Crystal record: Cs2InScBrCl5 (I4mm)

Cs2InScBrCl5 was derived from Cs2InBiCl6 (Fm-3m) by replacing 16.7% of the Cl by Br in an ordered pattern, then replacing Bi by Sc.

We optimised the atoms and lattice with plane-wave PBE in Quantum ESPRESSO, keeping the symmetry. For comparison we relaxed it with the machine-learned potential PET-OMat-S.

Computing times, on virtual CPUs of a shared server
Method | k-points | One run
PBE (Quantum ESPRESSO) | 4×4×4 | 3.2 min on 2 CPUs
PET-OMat-S | n/a | under 1 s on 1 CPU
One run is the wall time to compute the 10-atom cell from scratch, at fixed geometry with those k-points, plus any analysis of its bands, orbitals and charges, which differs between methods.

A machine-learned potential finds that this structure, once disturbed, distorts and gains at least 6 meV per atom. The formation energy's elemental references include the Br2 molecule.

The crystal is tetragonal (I4mm). Its primitive cell in extended XYZ format, in Å:
10
Lattice="0 -5.5724 5.5724 -5.7295 0 5.5724 -5.7295 -5.5724 0" pbc="T T T"
Br -2.639 -5.572 5.572
Cl -5.682 -5.572 2.5
Cl -8.888 -5.572 5.572
Cl -5.682 -2.5 5.572
Cl -5.682 -8.645 5.572
Cl -5.682 -5.572 8.645
In -5.791 -5.572 5.572
Cs -8.663 -8.359 8.359
Cs -2.934 -2.786 2.786
Sc -11.381 -5.572 5.572

Sc has 1 Br at 2.72 and 5 Cl at 2.49 to 2.50 Å; In has 1 Br at 3.15 and 5 Cl at 3.07 to 3.10 Å.

Property | PBE | PET-OMat-S
Band gap (eV) | 2.75 | n/a
Formation energy (eV/atom) | −1.882 | −1.985
Volume per atom (Å³) | 35.58 | 35.61

In PBE the gap is direct; the valence edge is mainly In s and Cl p; the conduction edge is mainly Sc d.

At 0 K, PET-OMat-S finds it unstable, with imaginary vibration at the zone centre (down to 37i cm⁻¹).